Relaxed structures: VMo3P4

A uniaxial stress strained VMo3P4 along [001]. Positive strain is tensile. Indices refer to the conventional cell of the ordered crystal (Pmm2). On the hexagonal axes of the simpler crystal in which Mo and V aren't told apart, [001] is of the type <10-10>. The atoms and the rest of the lattice relaxed, so that the only stress is the imposed one.

VMo3P4 (Pmm2), relaxed in PBE (GPAW):
{"group": "Pmm2", "cell": {"a": 3.216, "b": 6.376, "c": 5.576}, "sites": [["Mo", "1a", 0, 0, 0.999], ["Mo", "1b", 0, 0.5, 0.0014], ["Mo", "1d", 0.5, 0.5, 0.4982], ["P", "2g", 0, 0.2448, 0.3374], ["P", "2h", 0.5, 0.2483, 0.8294], ["V", "1c", 0.5, 0, 0.5012]]}

VMo3P4 (Pmm2), +1% uniaxial strain along [001], relaxed in PBE (GPAW):
{"group": "Pmm2", "cell": {"a": 3.21, "b": 6.359, "c": 5.632}, "sites": [["Mo", "1a", 0, 0, 0.9997], ["Mo", "1b", 0, 0.5, 0.002], ["Mo", "1d", 0.5, 0.5, 0.4988], ["P", "2g", 0, 0.2448, 0.3367], ["P", "2h", 0.5, 0.2483, 0.8289], ["V", "1c", 0.5, 0, 0.5017]]}

VMo3P4 (Pmm2), +2% uniaxial strain along [001], relaxed in PBE (GPAW):
{"group": "Pmm2", "cell": {"a": 3.203, "b": 6.341, "c": 5.688}, "sites": [["Mo", "1a", 0, 0, 0.0004], ["Mo", "1b", 0, 0.5, 0.0025], ["Mo", "1d", 0.5, 0.5, 0.4994], ["P", "2g", 0, 0.2448, 0.336], ["P", "2h", 0.5, 0.2483, 0.8284], ["V", "1c", 0.5, 0, 0.5023]]}

VMo3P4 (Pmm2), +3% uniaxial strain along [001], relaxed in PBE (GPAW):
{"group": "Pmm2", "cell": {"a": 3.197, "b": 6.323, "c": 5.743}, "sites": [["Mo", "1a", 0, 0, 0.001], ["Mo", "1b", 0, 0.5, 0.003], ["Mo", "1d", 0.5, 0.5, 0.4999], ["P", "2g", 0, 0.2448, 0.3354], ["P", "2h", 0.5, 0.2483, 0.828], ["V", "1c", 0.5, 0, 0.5028]]}

VMo3P4 (Pmm2), +3% uniaxial strain along [001], other dimensions held, relaxed in PBE (GPAW):
{"group": "Pmm2", "cell": {"a": 3.216, "b": 6.376, "c": 5.743}, "sites": [["Mo", "1a", 0, 0, 0.0007], ["Mo", "1b", 0, 0.5, 0.0025], ["Mo", "1d", 0.5, 0.5, 0.4998], ["P", "2g", 0, 0.2453, 0.3355], ["P", "2h", 0.5, 0.2483, 0.8285], ["V", "1c", 0.5, 0, 0.5024]]}
